Crystal record: Zn3HgSSe3 (Pm)

Zn3HgSSe3 was built from Cd3HgSSe3 (Pm; itself made from CdSe by substitution) by replacing Cd by Zn.

The geometry is from HSE06 (VASP, 450 eV cutoff) under symmetry constraints. Values from r2SCAN (VASP) and the machine-learned potential PET-OMAD-S follow a separate relaxation.

Computing times, on virtual CPUs of a shared Intel Xeon server
Method | k-points | One run
HSE06 (VASP) | 2×3×2 | not given
r2SCAN (VASP) | 4×6×4 | not given
GLLB-SC (GPAW) | 4×6×4 | 63 s on 4 CPUs
LMBJ (VASP) | 4×6×4 | not given
M06-HF (VASP) | 2×4×2 | not given
PET-OMAD-S | n/a | under 1 s on 1 CPU
One run is the wall time to compute the 8-atom cell from scratch, at fixed geometry with those k-points, plus any analysis of its bands, orbitals and charges, which differs between methods. Semilocal runs correct the energies, forces and stresses of HSE06 (VASP) for a coarse k-mesh, and a single run's time leaves them out.

Spin-orbit coupling is left out of the properties listed below, though the crystal holds Hg. The formation energy's elemental references include the S8 molecule. Optical values are for the mean permittivity over polarisations, from direct transitions, broadened by 0.1 eV or more, and lack excitons, local fields and phonons. They have a k-mesh of their own (6×10×6), which can leave them a few per cent off. For HSE06 they come from its own bands, often on a coarser mesh. The onset of absorption is not the band gap. In tests on known crystals, it was typically 23% too low in PBEsol and 8% too low in r2SCAN, but 9% too high with the hybrid HSE06. The HSE06 k-mesh is coarse, which can put its gap about 0.1 eV off.

The crystal is monoclinic (Pm). Its primitive cell in POSCAR format:
Zn3HgSSe3
1.0
6.6894 0 -0.0002
0 4.0439 0
-0.0002 0 7.031
S Se Zn Hg
1 3 3 1
Direct
0.0996 0 0.6662
0.1314 0.5 0.1669
0.6378 0.5 0.8484
0.635 0 0.3196
0.5014 0.5 0.1685
0.0053 0.5 0.829
0.006 0 0.3383
0.48 0 0.663

Property | Method and value
Band gap (eV) | HSE06 gives 1.58, r2SCAN gives 1.00
Formation energy (eV/atom) | HSE06 gives −0.709, r2SCAN gives −0.685, PET-OMAD-S gives −0.556
Volume per atom (Å³) | HSE06 gives 23.77, r2SCAN gives 23.47, PET-OMAD-S gives 22.99
Onset of strong absorption (10 per μm), in eV | HSE06 gives 3.25, r2SCAN gives 2.63

In HSE06 the gap is direct; the valence edge is mainly Se p; the conduction edge is mainly Zn s, Se s and Hg s. M06-HF typically makes a semiconductor's gap 4.5 eV too wide. The hybrid M06-HF in the program VASP disagrees on the band gap, giving 6.69 eV. LDA in the program Quantum ESPRESSO disagrees on the band gap, giving 0.27 eV.

At 0 K, PBEsol in the program VASP finds no imaginary vibration at the zone centre.